Relaxed structures: Sn3Se4Te2

In Sn3Se4Te2, every Sn atom was replaced by Zr or Hf. Each began in the structure of Sn3Se4Te2, and the atoms and the lattice relaxed within its symmetry.

Sn3Se4Te2 (P-3m1), relaxed in rVV10 (our DFT code):
{"group": "P-3m1", "cell": {"a": 4.028, "c": 18.446}, "sites": [["Se", "2d", "1/3", "2/3", 0.2717], ["Se", "2d", "1/3", "2/3", 0.5861], ["Sn", "1b", 0, 0, 0.5], ["Sn", "2c", 0, 0, 0.1855], ["Te", "2d", "1/3", "2/3", 0.9182]]}

Sn3Se4Te2 (P-3m1), relaxed in optB88-vdW (VASP):
{"group": "P-3m1", "cell": {"a": 3.966, "c": 18.928}, "sites": [["Se", "2d", "1/3", "2/3", 0.2687], ["Se", "2d", "1/3", "2/3", 0.5837], ["Sn", "1b", 0, 0, 0.5], ["Sn", "2c", 0, 0, 0.185], ["Te", "2d", "1/3", "2/3", 0.9156]]}

Sn3Se4Te2 (P-3m1), relaxed in BEEF-vdW (VASP):
{"group": "P-3m1", "cell": {"a": 3.986, "c": 20.542}, "sites": [["Se", "2d", "1/3", "2/3", 0.2545], ["Se", "2d", "1/3", "2/3", 0.5768], ["Sn", "1b", 0, 0, 0.5], ["Sn", "2c", 0, 0, 0.1775], ["Te", "2d", "1/3", "2/3", 0.9139]]}

Sn3Se4Te2 (P-3m1), relaxed in rev-vdW-DF2 (CP2K) (doubtful: it relaxed to a cell whose proportions differ from the given one's by over 8%):
{"group": "P-3m1", "cell": {"a": 4.056, "c": 18.094}, "sites": [["Se", "2d", "1/3", "2/3", 0.2757], ["Se", "2d", "1/3", "2/3", 0.5871], ["Sn", "1b", 0, 0, 0.5], ["Sn", "2c", 0, 0, 0.1879], ["Te", "2d", "1/3", "2/3", 0.9138]]}

Zr3Se4Te2 (P-3m1), relaxed in r2SCAN+rVV10 (our DFT code):
{"group": "P-3m1", "cell": {"a": 3.85, "c": 19.212}, "sites": [["Se", "2d", "1/3", "2/3", 0.2611], ["Se", "2d", "1/3", "2/3", 0.5803], ["Te", "2d", "1/3", "2/3", 0.9141], ["Zr", "1b", 0, 0, 0.5], ["Zr", "2c", 0, 0, 0.1836]]}

Zr3Se4Te2 (P-3m1), relaxed in optB88-vdW (VASP):
{"group": "P-3m1", "cell": {"a": 3.853, "c": 19.297}, "sites": [["Se", "2d", "1/3", "2/3", 0.2622], ["Se", "2d", "1/3", "2/3", 0.5811], ["Te", "2d", "1/3", "2/3", 0.9146], ["Zr", "1b", 0, 0, 0.5], ["Zr", "2c", 0, 0, 0.1839]]}

Zr3Se4Te2 (P-3m1), relaxed in BEEF-vdW (VASP):
{"group": "P-3m1", "cell": {"a": 3.871, "c": 20.43}, "sites": [["Se", "2d", "1/3", "2/3", 0.254], ["Se", "2d", "1/3", "2/3", 0.5765], ["Te", "2d", "1/3", "2/3", 0.9129], ["Zr", "1b", 0, 0, 0.5], ["Zr", "2c", 0, 0, 0.1804]]}

Zr3Se4Te2 (P-3m1), relaxed in rev-vdW-DF2 (CP2K):
{"group": "P-3m1", "cell": {"a": 3.846, "c": 19.332}, "sites": [["Se", "2d", "1/3", "2/3", 0.2632], ["Se", "2d", "1/3", "2/3", 0.5815], ["Te", "2d", "1/3", "2/3", 0.9141], ["Zr", "1b", 0, 0, 0.5], ["Zr", "2c", 0, 0, 0.1845]]}

Hf3Se4Te2 (P-3m1), relaxed in r2SCAN+rVV10 (our DFT code):
{"group": "P-3m1", "cell": {"a": 3.821, "c": 19.256}, "sites": [["Hf", "1b", 0, 0, 0.5], ["Hf", "2c", 0, 0, 0.1833], ["Se", "2d", "1/3", "2/3", 0.2602], ["Se", "2d", "1/3", "2/3", 0.5794], ["Te", "2d", "1/3", "2/3", 0.9127]]}

Hf3Se4Te2 (P-3m1), relaxed in optB88-vdW (VASP):
{"group": "P-3m1", "cell": {"a": 3.827, "c": 19.352}, "sites": [["Hf", "1b", 0, 0, 0.5], ["Hf", "2c", 0, 0, 0.1837], ["Se", "2d", "1/3", "2/3", 0.2613], ["Se", "2d", "1/3", "2/3", 0.5801], ["Te", "2d", "1/3", "2/3", 0.9132]]}

Hf3Se4Te2 (P-3m1), relaxed in BEEF-vdW (VASP):
{"group": "P-3m1", "cell": {"a": 3.843, "c": 20.492}, "sites": [["Hf", "1b", 0, 0, 0.5], ["Hf", "2c", 0, 0, 0.1801], ["Se", "2d", "1/3", "2/3", 0.2532], ["Se", "2d", "1/3", "2/3", 0.5756], ["Te", "2d", "1/3", "2/3", 0.9116]]}

Hf3Se4Te2 (P-3m1), relaxed in rev-vdW-DF2 (CP2K):
{"group": "P-3m1", "cell": {"a": 3.822, "c": 19.355}, "sites": [["Hf", "1b", 0, 0, 0.5], ["Hf", "2c", 0, 0, 0.1846], ["Se", "2d", "1/3", "2/3", 0.2624], ["Se", "2d", "1/3", "2/3", 0.5802], ["Te", "2d", "1/3", "2/3", 0.9121]]}

Zr3Se4Te2 (P-3m1), held on the lattice of Sn3Se4Te2, relaxed in r2SCAN+rVV10 (our DFT code) (doubtful: two programs disagree under rVV10):
{"group": "P-3m1", "cell": {"a": 3.918, "c": 19.165}, "sites": [["Se", "2d", "1/3", "2/3", 0.2591], ["Se", "2d", "1/3", "2/3", 0.5789], ["Te", "2d", "1/3", "2/3", 0.9132], ["Zr", "1b", 0, 0, 0.5], ["Zr", "2c", 0, 0, 0.1831]]}

Zr3Se4Te2 (P-3m1), held on the lattice of Sn3Se4Te2, relaxed in rVV10 (our DFT code) (doubtful: two programs disagree under rVV10):
{"group": "P-3m1", "cell": {"a": 4.028, "c": 18.454}, "sites": [["Se", "2d", "1/3", "2/3", 0.2613], ["Se", "2d", "1/3", "2/3", 0.5811], ["Te", "2d", "1/3", "2/3", 0.9161], ["Zr", "1b", 0, 0, 0.5], ["Zr", "2c", 0, 0, 0.1837]]}

Zr3Se4Te2 (P-3m1), held on the lattice of Sn3Se4Te2, relaxed in optB88-vdW (VASP):
{"group": "P-3m1", "cell": {"a": 3.967, "c": 18.92}, "sites": [["Se", "2d", "1/3", "2/3", 0.26], ["Se", "2d", "1/3", "2/3", 0.5799], ["Te", "2d", "1/3", "2/3", 0.9145], ["Zr", "1b", 0, 0, 0.5], ["Zr", "2c", 0, 0, 0.1834]]}

Zr3Se4Te2 (P-3m1), held on the lattice of Sn3Se4Te2, relaxed in BEEF-vdW (VASP):
{"group": "P-3m1", "cell": {"a": 3.986, "c": 20.534}, "sites": [["Se", "2d", "1/3", "2/3", 0.2509], ["Se", "2d", "1/3", "2/3", 0.5736], ["Te", "2d", "1/3", "2/3", 0.91], ["Zr", "1b", 0, 0, 0.5], ["Zr", "2c", 0, 0, 0.1805]]}

Zr3Se4Te2 (P-3m1), held on the lattice of Sn3Se4Te2, relaxed in rev-vdW-DF2 (CP2K) (doubtful: it relaxed to a cell whose proportions differ from the given one's by over 8%):
{"group": "P-3m1", "cell": {"a": 4.059, "c": 18.066}, "sites": [["Se", "2d", "1/3", "2/3", 0.2615], ["Se", "2d", "1/3", "2/3", 0.581], ["Te", "2d", "1/3", "2/3", 0.9158], ["Zr", "1b", 0, 0, 0.5], ["Zr", "2c", 0, 0, 0.1842]]}
